Mg2MnRhNi4C2 (I4/mmm)

Mg2MnRhNi4C2 was built from MgCoNi2C (P4/mmm; itself made from MgCNi3 by substitution) by replacing 50% of the Co by Rh in an ordered pattern, then replacing Co by Mn.

How was it computed?
We optimised the atoms and lattice with plane-wave PBEsol, keeping the symmetry. For comparison we relaxed it with the machine-learned potential PET-OMat-S.

Computing times, on virtual CPUs of a shared Intel Xeon (Granite Rapids) server
Method | k-points | One run
PBEsol | 7×7×7 | 2.3 min on 1 CPU
PET-OMat-S | n/a | 1.3 s on 1 CPU
One run is the wall time to compute the 10-atom cell from scratch, at fixed geometry with those k-points, plus any analysis of its bands, orbitals and charges, which differs between methods.

The density of states is a broadened average over interpolated bands, and can be 20% or more from the value at the Fermi level itself. The formation energy's elemental references include diamond-cubic C and antiferromagnetic fcc Mn. Bulk Mg2MnRhNi4C2 was computed with parallel spins. At its relaxed geometry under PBEsol, the lower of two antiparallel starts ends about 35 meV per magnetic atom lower, so the moment, gap and stability given are not the ground state's.

Where are the atoms?
The crystal is tetragonal (I4/mmm). Its primitive cell in POSCAR format:
Mg2MnRhNi4C2
1.0
3.8092 3.8558 0
0 3.8558 -3.8092
0 3.8558 3.8092
C Mg Rh Mn Ni
2 2 1 1 4
Direct
0.5 0.2597 0.7597
0.5 0.7403 0.2403
0 0 0
0 0.5 0.5
0.5 0 0.5
0.5 0.5 0
0.5 0 0
0.5 0.5 0.5
0 0.5 0
0 0 0.5

What does the calculation predict?
Property | Method and value
Formation energy (eV/atom) | PBEsol gives −0.163, PET-OMat-S gives −0.174
Spin moment per atom (μB) | PBEsol gives 0.15
Volume per atom (Å³) | PBEsol gives 11.19, PET-OMat-S gives 11.50
Bulk modulus (GPa) | PET-OMat-S gives 169
Density of states at E_F (states/eV per atom) | PBEsol gives 0.59

It has no band gap in PBEsol, and the states at the Fermi level are mainly Ni d and Mn d.

What is known of its stability?
At 0 K, PET-OMat-S finds no imaginary vibration in a supercell of 80 atoms.